Relaxed structures: NiAl

One point defect at a time was put into strained NiAl: Al vacancy; Ni-on-Al antisite; H interstitial. The perfect cell has 32 atoms. Its lattice was held, and the atoms relaxed.

A neutral Al vacancy in NiAl (R-3m), under +1.6% of biaxial strain in the (0001) plane ({111} on the underlying cubic axes), 32-atom cell, relaxed in PBE:
{"group": "R-3m", "cell": {"a": 11.098, "c": 11.61}, "sites": [["Al", "9e", 0, 0.5, 0], ["Al", "18f", 0, 0.2445, 0], ["Al", "18h", 0.0839, 0.1678, 0.6658], ["Ni", "3b", 0, 0, 0.5], ["Ni", "9d", 0, 0.5, 0.5], ["Ni", "18g", 0, 0.2503, 0.5], ["Ni", "18h", 0.0828, 0.1655, 0.1686]]}

A neutral Ni-on-Al antisite in NiAl (R-3m), under +1.6% of biaxial strain in the (0001) plane ({111} on the underlying cubic axes), 32-atom cell, relaxed in PBE:
{"group": "R-3m", "cell": {"a": 11.098, "c": 11.61}, "sites": [["Al", "9e", 0, 0.5, 0], ["Al", "18f", 0, 0.2407, 0], ["Al", "18h", 0.0849, 0.1699, 0.6645], ["Ni", "3a", 0, 0, 0], ["Ni", "3b", 0, 0, 0.5], ["Ni", "9d", 0, 0.5, 0.5], ["Ni", "18g", 0, 0.253, 0.5], ["Ni", "18h", 0.0814, 0.1627, 0.1712]]}

A neutral H interstitial in NiAl (R-3m), under +1.6% of biaxial strain in the (0001) plane ({111} on the underlying cubic axes), 32-atom cell, relaxed in PBE:
{"group": "R3m", "cell": {"a": 11.098, "c": 11.61}, "sites": [["Al", "3a", 0, 0, 0.4969], ["Al", "9b", 0.0832, 0.1664, 0.169], ["Al", "9b", 0.167, 0.334, 0.8371], ["Al", "9b", 0.1685, 0.0842, 0.838], ["Al", "18c", 0.0831, 0.416, 0.1684], ["H", "3a", 0, 0, 0.6694], ["Ni", "3a", 0, 0, 0.0015], ["Ni", "9b", 0.0864, 0.1728, 0.6693], ["Ni", "9b", 0.1672, 0.0836, 0.3353], ["Ni", "9b", 0.1672, 0.3343, 0.3358], ["Ni", "18c", 0.0002, 0.2504, 0.003]]}
